Relaxed structures: Zn2SnGeO6

One point defect at a time was put into Zn2SnGeO6: Sn-on-Ge antisite; Li interstitial. The perfect cell has 40 atoms. Its lattice was held, and the atoms relaxed.

A neutral Sn-on-Ge antisite in Zn2SnGeO6 (R3), 40-atom cell, relaxed in PBE (VASP):
{"group": "R3", "cell": {"a": 10.445, "c": 13.77}, "sites": [["Ge", "9b", 0.0012, 0.5007, 0.5002], ["O", "9b", 0.0021, 0.1531, 0.403], ["O", "9b", 0.0025, 0.3169, 0.2335], ["O", "9b", 0.0082, 0.6507, 0.4106], ["O", "9b", 0.0179, 0.1916, 0.7412], ["O", "9b", 0.0197, 0.8539, 0.903], ["O", "9b", 0.1497, 0.6671, 0.9019], ["O", "9b", 0.172, 0.684, 0.2397], ["O", "9b", 0.1768, 0.4817, 0.7402], ["Sn", "3a", 0, 0, 0.0018], ["Sn", "3a", 0, 0, 0.5012], ["Sn", "9b", 0.0007, 0.5008, 0.0032], ["Zn", "3a", 0, 0, 0.2742], ["Zn", "3a", 0, 0, 0.7832], ["Zn", "9b", 0.0068, 0.5035, 0.7839], ["Zn", "9b", 0.1676, 0.3385, 0.6158]]}

A neutral Li interstitial in Zn2SnGeO6 (R3), 40-atom cell, relaxed in PBE (VASP):
{"group": "R3", "cell": {"a": 10.445, "c": 13.77}, "sites": [["Ge", "3a", 0, 0, 0.4835], ["Ge", "9b", 0.0027, 0.501, 0.4993], ["Li", "3a", 0, 0, 0.6536], ["O", "9b", 0.0015, 0.3189, 0.234], ["O", "9b", 0.0025, 0.8156, 0.2328], ["O", "9b", 0.0028, 0.1481, 0.4024], ["O", "9b", 0.0102, 0.6512, 0.4084], ["O", "9b", 0.0153, 0.1813, 0.7411], ["O", "9b", 0.021, 0.8526, 0.9082], ["O", "9b", 0.1605, 0.1446, 0.5681], ["O", "9b", 0.1702, 0.4765, 0.742], ["Sn", "3a", 0, 0, 0.0137], ["Sn", "9b", 0.166, 0.334, 0.3345], ["Zn", "3a", 0, 0, 0.2693], ["Zn", "3a", 0, 0, 0.8138], ["Zn", "9b", 0.0008, 0.5022, 0.7836], ["Zn", "9b", 0.1656, 0.8318, 0.6115]]}
